Relaxed structures: La8SiBi5

One point defect at a time was put into La8SiBi5: La vacancy (8-fold site); Si interstitial; He interstitial. The perfect cell has 28 atoms. Its lattice was held, and the atoms relaxed.

La8SiBi5 (I-4), relaxed in r2SCAN:
{"group": "I-4", "cell": {"a": 9.762, "c": 9.862}, "sites": [["Bi", "2d", 0, 0.5, 0.75], ["Bi", "8g", 0.1188, 0.2528, 0.3785], ["La", "8g", 0.0693, 0.1762, 0.7038], ["La", "8g", 0.0711, 0.3008, 0.051], ["Si", "2a", 0, 0, 0]]}

La8SiBi5 (I-4), relaxed in PBEsol:
{"group": "I-4", "cell": {"a": 9.618, "c": 9.678}, "sites": [["Bi", "2d", 0, 0.5, 0.75], ["Bi", "8g", 0.1187, 0.2539, 0.3794], ["La", "8g", 0.069, 0.1736, 0.7061], ["La", "8g", 0.0731, 0.3033, 0.0502], ["Si", "2a", 0, 0, 0]]}

A neutral La vacancy (8-fold site) in La8SiBi5 (I-4), 28-atom cell, relaxed in r2SCAN:
27
Lattice="0 9.7616 0 9.7616 0 0 0 0 -9.8617" pbc="T T T"
Si 9.751 0.045 -9.843
La 9.059 2.979 -9.359
La 0.667 6.853 -9.41
Bi 7.287 6.08 -8.723
Bi 2.384 3.76 -8.58
La 5.532 3.253 -7.846
Bi 4.912 0.102 -7.502
La 4.239 6.71 -7.512
La 8.046 9.091 -7
La 1.775 0.68 -6.885
Bi 1.108 7.282 -6.238
Bi 8.605 2.43 -6.124
La 7.883 5.521 -5.505
La 1.947 4.204 -5.371
Si 4.973 4.644 -4.969
La 5.512 1.654 -4.408
Bi 2.396 1.257 -3.7
Bi 7.434 8.53 -3.748
La 0.987 7.979 -3.111
La 9.063 1.709 -2.889
Bi 9.694 4.928 -2.472
La 6.424 5.61 -2.171
La 3.082 4.171 -1.883
Bi 6.025 2.456 -1.226
Bi 3.711 7.324 -1.052
La 2.938 0.701 -0.494
La 6.82 9.105 -0.536

A neutral La vacancy (8-fold site) in La8SiBi5 (I-4), 28-atom cell, relaxed in PBEsol:
27
Lattice="0 9.6177 0 9.6177 0 0 0 0 -9.6777" pbc="T T T"
La 8.91 2.95 -9.187
La 0.683 6.729 -9.24
Bi 7.193 5.984 -8.558
Bi 2.348 3.721 -8.448
La 5.452 3.224 -7.688
Bi 4.83 0.101 -7.361
La 4.18 6.595 -7.338
La 7.936 8.949 -6.89
La 1.715 0.667 -6.791
Bi 1.086 7.176 -6.098
Bi 8.462 2.395 -6.01
La 7.77 5.452 -5.38
La 1.87 4.13 -5.279
Si 4.873 4.573 -4.845
La 5.443 1.616 -4.33
Bi 7.291 8.393 -3.694
Bi 2.361 1.234 -3.647
La 0.945 7.886 -2.997
La 8.911 1.665 -2.838
Bi 9.563 4.841 -2.418
La 6.355 5.522 -2.112
La 3.084 4.137 -1.911
Bi 5.94 2.409 -1.194
Bi 3.687 7.237 -1.023
La 2.93 0.725 -0.487
La 6.712 8.953 -0.516
Si 0.009 0.039 -0.016

A neutral Si interstitial in La8SiBi5 (I-4), 28-atom cell, relaxed in r2SCAN:
{"group": "P-4", "cell": {"a": 9.762, "c": 9.862}, "sites": [["Bi", "2g", 0, 0.5, 0.2466], ["Bi", "4h", 0.1253, 0.2575, 0.8669], ["Bi", "4h", 0.2454, 0.6169, 0.6219], ["La", "4h", 0.0671, 0.2888, 0.5412], ["La", "4h", 0.0756, 0.1864, 0.1782], ["La", "4h", 0.2005, 0.5709, 0.9484], ["La", "4h", 0.3228, 0.5676, 0.2999], ["Si", "1c", 0.5, 0.5, 0], ["Si", "2e", 0, 0, 0.3874]]}

A neutral Si interstitial in La8SiBi5 (I-4), 28-atom cell, relaxed in PBEsol:
{"group": "P-4", "cell": {"a": 9.618, "c": 9.678}, "sites": [["Bi", "2g", 0, 0.5, 0.246], ["Bi", "4h", 0.1262, 0.2564, 0.8628], ["Bi", "4h", 0.2422, 0.6143, 0.6208], ["La", "4h", 0.0697, 0.2909, 0.537], ["La", "4h", 0.0801, 0.1865, 0.1757], ["La", "4h", 0.1979, 0.5721, 0.9492], ["La", "4h", 0.3253, 0.5654, 0.2977], ["Si", "1c", 0.5, 0.5, 0], ["Si", "2e", 0, 0, 0.3857]]}

A neutral He interstitial in La8SiBi5 (I-4), 28-atom cell, relaxed in r2SCAN:
29
Lattice="0 9.7616 0 9.7616 0 0 0 0 -9.8617" pbc="T T T"
La 9.154 3.03 -9.4
La 0.738 6.905 -9.397
Bi 2.457 3.796 -8.695
Bi 7.41 6.111 -8.692
He 7.443 1.29 -8.633
La 4.279 6.676 -7.891
La 5.55 3.267 -7.835
Bi 4.918 0.056 -7.397
La 1.745 0.747 -6.96
La 8.131 9.124 -6.886
Bi 1.229 7.344 -6.172
Bi 8.681 2.542 -6.117
La 7.867 5.633 -5.479
La 2.011 4.242 -5.448
Si 4.943 4.93 -4.962
La 5.631 1.983 -4.479
La 4.244 7.866 -4.455
Bi 2.531 1.21 -3.755
Bi 7.349 8.641 -3.75
La 0.742 8.09 -2.97
La 9.152 1.751 -2.905
Bi 0.045 4.935 -2.497
La 3.203 4.269 -2.058
La 6.652 5.605 -2.013
Bi 6.074 2.479 -1.246
Bi 3.778 7.404 -1.227
La 6.865 9.109 -0.577
La 3.033 0.764 -0.529
Si 0.094 0.062 -0.077

A neutral He interstitial in La8SiBi5 (I-4), 28-atom cell, relaxed in PBEsol:
29
Lattice="0 9.6177 0 9.6177 0 0 0 0 -9.6777" pbc="T T T"
La 8.997 3 -9.233
La 0.749 6.774 -9.226
He 7.344 1.258 -8.471
Bi 2.411 3.736 -8.54
Bi 7.308 6.019 -8.54
La 5.47 3.237 -7.675
La 4.214 6.546 -7.72
Bi 4.846 0.051 -7.256
La 1.697 0.729 -6.854
La 8.039 8.996 -6.784
Bi 8.556 2.519 -5.999
Bi 1.211 7.224 -6.044
La 7.773 5.572 -5.367
La 1.961 4.161 -5.341
Si 4.869 4.863 -4.865
La 5.571 1.936 -4.4
La 4.16 7.777 -4.375
Bi 2.503 1.193 -3.695
Bi 7.228 8.523 -3.689
La 0.723 8 -2.891
La 9.014 1.71 -2.838
Bi 0.048 4.866 -2.455
La 3.182 4.207 -2.033
La 6.533 5.525 -2.007
Bi 5.986 2.439 -1.214
Bi 3.72 7.302 -1.194
La 6.734 8.963 -0.553
La 3.008 0.769 -0.511
Si 0.091 0.053 -0.073
